Computed properties of RbNaMnF5 (Pmmm)

RbNaMnF5 was built from Rb2MnF5 (P4/mmm) by replacing 50% of the Rb by K in an ordered pattern, then replacing K by Na.

How was it computed?
HSE06: hybrid DFT (VASP), gave the structure
r2SCAN: meta-GGA DFT (VASP), relaxed for itself
SevenNet-l3i5: machine-learned potential, relaxed for itself
PBEsol: plane-wave DFT (VASP), relaxed for itself

Computing times, on virtual CPUs of a shared Intel Xeon server
Method | k-points | One run
HSE06 (VASP) | 3×3×3 | not given
PBEsol (VASP) | 6×6×8 | not given
r2SCAN (VASP) | 6×6×8 | not given
SevenNet-l3i5 | n/a | under 1 s on 1 CPU
PBEsol+DMFT (w2dynamics) | 8×6×6 | 12 min on 8 CPUs
One run is the wall time to compute the 8-atom cell from scratch, at fixed geometry with those k-points, plus any analysis of its bands, orbitals and charges, which differs between methods. Semilocal runs correct the energies, forces and stresses of HSE06 (VASP) for a coarse k-mesh, and a single run's time leaves them out. DMFT's k-points and times are for primitive cells, which can have fewer atoms, and one run covers its bands and all the iterations of its loop.

A machine-learned potential finds that this structure, once disturbed, distorts and gains at least 45 meV per atom. The formation energy's elemental references include antiferromagnetic fcc Mn. The HSE06 k-mesh is coarse, which can put its gap about 0.1 eV off. The density of states is a broadened average over interpolated bands, and can be 20% or more from the value at the Fermi level itself. The spins were started parallel, and another order may lie lower.

Where are the atoms?
data_RbNaMnF5
_symmetry_space_group_name_H-M 'Pmmm'
_symmetry_Int_Tables_number 47
_cell_length_a 4.082
_cell_length_b 5.494
_cell_length_c 6.196
_cell_angle_alpha 90
_cell_angle_beta 90
_cell_angle_gamma 90
loop_
_atom_site_label
_atom_site_fract_x
_atom_site_fract_y
_atom_site_fract_z
F1 0.5 0 0
F2 0 0.2408 0.211
Mn1 0 0 0
Na1 0.5 0.5 0
Rb1 0.5 0 0.5

What is known of its stability?
At 0 K, SevenNet-l3i5 finds it unstable, with imaginary vibration at the zone centre (down to 100i cm⁻¹).

What does the calculation predict?
Property | HSE06 | r2SCAN | SevenNet-l3i5 | PBEsol
Band gap (eV) | 2.86 | 0.36 | n/a | 0.00
Formation energy (eV/atom) | −2.794 | −2.924 | n/a | −2.591
Spin moment per atom (μB) | 0.50 | 0.50 | n/a | 0.50
Volume per atom (Å³) | 17.37 | 16.65 | 17.93 | 16.61
Density of states at E_F (states/eV per atom) | n/a | n/a | n/a | 0.31

Dynamical mean-field theory (PBEsol+DMFT in w2dynamics; U = 6.8 eV and J = 0.76 eV on Mn d; a static U of 12 eV on F p) describes the paramagnet at 600 K. Such results depend on U and J, and a gap is typically 0.6 eV off. The paramagnet is an insulator, whose states are 73% Mn d just below the gap and 79% just above. It has a gap of about 2.2 eV and unscreened d moments of up to 3.9 μB.